Computed properties of Lu2CoZrO6 (Fm-3m)

Lu2CoZrO6 was modelled from La2CoTiO6 (Fm-3m) by replacing Ti by Zr, then replacing La by Lu.

How was it computed?
PBE: plane-wave DFT, gave the structure
MACE-MPA-0: machine-learned potential, relaxed for itself
r2SCAN+rVV10: meta-GGA DFT, relaxed for itself

Computing times, on virtual CPUs of a shared Intel Xeon (Granite Rapids) server
Method | k-points | One run
PBE | 7×7×7 | 74 s on 1 CPU
r2SCAN+rVV10 | 7×7×7 | 2.2 min on 1 CPU
HSE06 | 4×4×4 | 76 s on 4 CPUs
MACE-MPA-0 | n/a | under 1 s on 1 CPU
One run is the wall time to compute the 10-atom cell from scratch, at fixed geometry with those k-points, plus any analysis of its bands, orbitals and charges, which differs between methods.

A machine-learned potential finds that this structure, once disturbed, distorts and gains at least 549 meV per atom. The density of states is a broadened average over interpolated bands, and can be 20% or more from the value at the Fermi level itself. Bulk Lu2CoZrO6 was computed with parallel spins. At its relaxed geometry under PBE, the lower of two antiparallel starts ends within 15 meV per magnetic atom, so the true order is left open.

Where are the atoms?
{"space_group": "Fm-3m (No. 225)", "abc_angstrom": [7.829, 7.829, 7.829], "angles": [90, 90, 90], "sites": [["O", "24e", 0, 0, 0.2588], ["Zr", "4a", 0, 0, 0], ["Co", "4b", 0, 0, 0.5], ["Lu", "8c", 0.25, 0.25, 0.25]]}

What does the calculation predict?
Formation energy (eV/atom): PBE gives −2.312
Spin moment per atom (μB): PBE gives 0.07, r2SCAN+rVV10 gives 0.30
Volume per atom (Å³): PBE gives 12.00, MACE-MPA-0 gives 12.00
Density of states at E_F (states/eV per atom): PBE gives 0.32, r2SCAN+rVV10 gives 0.43

It has no band gap in PBE.

What is known of its stability?
At 0 K, MACE-MPA-0 finds it unstable, with imaginary vibration at the zone centre (down to 343i cm⁻¹).